Relaxed structures: PtCuAl4

Films of PtCuAl4 with (100) faces were cut to different thicknesses. Each has the bulk's composition, and bare surfaces. Indices refer to the conventional cell of the ordered crystal (C2/m). On the cubic axes of the simpler crystal in which Cu and Pt aren't told apart, (100) is of the type {111}. The in-plane lattice was held at the bulk's, and all atoms relaxed.

PtCuAl4 (C2/m), relaxed in r2SCAN+D3(BJ)-ATM:
{"group": "C2/m", "cell": {"a": 13.612, "b": 4.087, "c": 7.147, "beta": 99.85}, "sites": [["Al", "4i", 0.0598, 0, 0.6807], ["Al", "4i", 0.0654, 0.5, 0.1913], ["Al", "4i", 0.1868, 0, 0.067], ["Al", "4i", 0.1881, 0.5, 0.5586], ["Cu", "4i", 0.1261, 0, 0.3768], ["Pt", "4i", 0.124, 0.5, 0.8723]]}

The (100) surface of PtCuAl4 (C2/m), 6.7 Å film, relaxed in r2SCAN:
12
Lattice="4.1025 0 0 0 7.1704 0 0 0 18.1107" pbc="T T F"
Al 2.051 1.25 6.784
Al 0 4.758 6.786
Cu 0 2.412 7.382
Pt 2.051 5.99 7.415
Al 0 0.064 8.179
Al 2.051 3.559 8.204
Al 0 2.443 9.906
Al 2.051 5.938 9.931
Pt 0 0.012 10.696
Cu 2.051 3.59 10.729
Al 2.051 1.244 11.325
Al 0 4.752 11.327

The (100) surface of PtCuAl4 (C2/m), 6.7 Å film, relaxed in PBEsol:
12
Lattice="4.0971 0 0 0 7.1599 0 0 0 18.1107" pbc="T T F"
Al 2.049 1.247 6.749
Al 0 4.745 6.75
Cu 0 2.403 7.371
Pt 2.049 5.976 7.404
Al 0 0.061 8.194
Al 2.049 3.55 8.223
Al 0 2.443 9.888
Al 2.049 5.932 9.917
Pt 0 0.017 10.707
Cu 2.049 3.59 10.74
Al 2.049 1.248 11.361
Al 0 4.747 11.362

The (100) surface of PtCuAl4 (C2/m), 6.7 Å film, relaxed in r2SCAN+D3(BJ)-ATM:
12
Lattice="4.087 0 0 0 7.1468 0 0 0 18.1107" pbc="T T F"
Al 2.043 1.25 6.772
Al 0 4.738 6.773
Cu 0 2.403 7.382
Pt 2.043 5.97 7.411
Al 0 0.066 8.187
Al 2.043 3.546 8.213
Al 0 2.437 9.898
Al 2.043 5.916 9.924
Pt 0 0.012 10.7
Cu 2.043 3.58 10.728
Al 2.043 1.245 11.338
Al 0 4.733 11.339

The (100) surface of PtCuAl4 (C2/m), 13.4 Å film, relaxed in r2SCAN:
24
Lattice="4.1025 0 0 0 7.1704 0 0 0 24.8292" pbc="T T F"
Al 0 4.748 6.747
Al 2.051 1.255 6.802
Cu 0 2.413 7.421
Pt 2.051 5.994 7.371
Al 0 0.055 8.196
Al 2.051 3.575 8.216
Al 0 2.441 9.899
Al 2.051 5.959 9.883
Pt 0 0.025 10.74
Cu 2.051 3.599 10.735
Al 0 4.78 11.54
Al 2.051 1.258 11.602
Al 2.051 3.575 13.227
Al 0 0.053 13.29
Cu 2.051 1.235 14.095
Pt 0 4.809 14.089
Al 0 2.393 14.93
Al 2.051 6.045 14.946
Al 2.051 1.258 16.613
Al 0 4.778 16.633
Cu 0 2.421 17.408
Pt 2.051 6.01 17.458
Al 2.051 3.579 18.027
Al 0 0.086 18.083

The (100) surface of PtCuAl4 (C2/m), 13.4 Å film, relaxed in PBEsol:
24
Lattice="4.0971 0 0 0 7.1599 0 0 0 24.8292" pbc="T T F"
Al 0 4.746 6.725
Al 2.049 1.249 6.784
Cu 0 2.41 7.417
Pt 2.049 5.984 7.372
Al 0 0.053 8.21
Al 2.049 3.572 8.226
Al 0 2.437 9.896
Al 2.049 5.952 9.885
Pt 0 0.028 10.749
Cu 2.049 3.594 10.734
Al 0 4.773 11.536
Al 2.049 1.259 11.604
Al 2.049 3.568 13.225
Al 0 0.054 13.294
Cu 2.049 1.233 14.095
Pt 0 4.799 14.08
Al 0 2.389 14.933
Al 2.049 6.035 14.944
Al 2.049 1.254 16.603
Al 0 4.774 16.619
Cu 0 2.417 17.413
Pt 2.049 6.003 17.458
Al 2.049 3.578 18.045
Al 0 0.081 18.104

The (100) surface of PtCuAl4 (C2/m), 13.4 Å film, relaxed in r2SCAN+D3(BJ)-ATM:
24
Lattice="4.087 0 0 0 7.1468 0 0 0 24.8292" pbc="T T F"
Al 0 4.729 6.745
Al 2.043 1.252 6.805
Cu 0 2.404 7.434
Pt 2.043 5.973 7.379
Al 0 0.054 8.211
Al 2.043 3.562 8.233
Al 0 2.433 9.906
Al 2.043 5.935 9.889
Pt 0 0.024 10.748
Cu 2.043 3.586 10.74
Al 0 4.761 11.539
Al 2.043 1.256 11.605
Al 2.043 3.562 13.224
Al 0 0.056 13.29
Cu 2.043 1.232 14.089
Pt 0 4.794 14.081
Al 0 2.385 14.923
Al 2.043 6.029 14.94
Al 2.043 1.255 16.596
Al 0 4.764 16.618
Cu 0 2.414 17.395
Pt 2.043 5.992 17.45
Al 2.043 3.566 18.024
Al 0 0.089 18.084

The (100) surface of PtCuAl4 (C2/m), 20.2 Å film, relaxed in r2SCAN:
36
Lattice="4.1025 0 0 0 7.1704 0 0 0 31.5477" pbc="T T F"
Al 2.051 1.259 6.834
Al 0 4.772 6.75
Cu 0 2.428 7.443
Pt 2.051 6.006 7.381
Al 0 0.058 8.198
Al 2.051 3.599 8.202
Al 0 2.452 9.926
Al 2.051 5.973 9.899
Pt 0 0.044 10.74
Cu 2.051 3.609 10.717
Al 0 4.792 11.52
Al 2.051 1.272 11.61
Al 2.051 3.576 13.228
Al 0 0.059 13.3
Cu 2.051 1.24 14.099
Pt 0 4.807 14.058
Al 2.051 6.04 14.944
Al 0 2.403 14.952
Al 2.051 1.263 16.595
Al 0 4.796 16.604
Cu 0 2.425 17.449
Pt 2.051 6.029 17.489
Al 2.051 3.606 18.248
Al 0 0.089 18.32
Al 0 2.393 19.937
Al 2.051 6.043 20.028
Cu 0 0.056 20.83
Pt 2.051 3.622 20.807
Al 2.051 1.213 21.622
Al 0 4.862 21.648
Al 0 0.066 23.345
Al 2.051 3.607 23.35
Cu 2.051 1.237 24.104
Pt 0 4.83 24.167
Al 0 2.406 24.714
Al 2.051 6.064 24.797

The (100) surface of PtCuAl4 (C2/m), 20.2 Å film, relaxed in PBEsol:
36
Lattice="4.0971 0 0 0 7.1599 0 0 0 31.5477" pbc="T T F"
Al 0 4.761 6.738
Al 2.049 1.252 6.824
Cu 0 2.421 7.445
Pt 2.049 5.992 7.389
Al 0 0.054 8.218
Al 2.049 3.591 8.222
Al 0 2.447 9.924
Al 2.049 5.965 9.907
Cu 2.049 3.602 10.726
Pt 0 0.044 10.754
Al 0 4.783 11.527
Al 2.049 1.27 11.619
Al 2.049 3.568 13.231
Al 0 0.058 13.306
Cu 2.049 1.238 14.104
Pt 0 4.797 14.062
Al 2.049 6.03 14.942
Al 0 2.398 14.952
Al 2.049 1.262 16.596
Al 0 4.789 16.606
Cu 0 2.422 17.444
Pt 2.049 6.022 17.486
Al 2.049 3.601 18.241
Al 0 0.092 18.316
Al 0 2.39 19.928
Al 2.049 6.037 20.021
Cu 0 0.058 20.822
Pt 2.049 3.616 20.794
Al 2.049 1.213 21.623
Al 0 4.855 21.641
Al 0 0.069 23.325
Al 2.049 3.606 23.33
Cu 2.049 1.238 24.103
Pt 0 4.827 24.158
Al 0 2.407 24.724
Al 2.049 6.058 24.81

The (100) surface of PtCuAl4 (C2/m), 20.2 Å film, relaxed in r2SCAN+D3(BJ)-ATM:
36
Lattice="4.087 0 0 0 7.1468 0 0 0 31.5477" pbc="T T F"
Al 0 4.751 6.766
Al 2.043 1.258 6.851
Pt 2.043 5.986 7.401
Cu 0 2.42 7.47
Al 0 0.059 8.224
Al 2.043 3.586 8.235
Al 0 2.445 9.945
Al 2.043 5.949 9.917
Cu 2.043 3.596 10.738
Pt 0 0.042 10.758
Al 0 4.774 11.533
Al 2.043 1.269 11.626
Al 2.043 3.562 13.237
Al 0 0.062 13.309
Cu 2.043 1.237 14.106
Pt 0 4.792 14.065
Al 2.043 6.023 14.945
Al 0 2.394 14.955
Al 2.043 1.259 16.593
Al 0 4.777 16.603
Cu 0 2.416 17.442
Pt 2.043 6.008 17.483
Al 2.043 3.591 18.238
Al 0 0.091 18.31
Al 0 2.384 19.922
Al 2.043 6.026 20.014
Cu 0 0.057 20.81
Pt 2.043 3.611 20.79
Al 2.043 1.208 21.603
Al 0 4.851 21.63
Al 0 0.067 23.313
Al 2.043 3.594 23.324
Cu 2.043 1.233 24.077
Pt 0 4.814 24.147
Al 0 2.395 24.697
Al 2.043 6.049 24.782
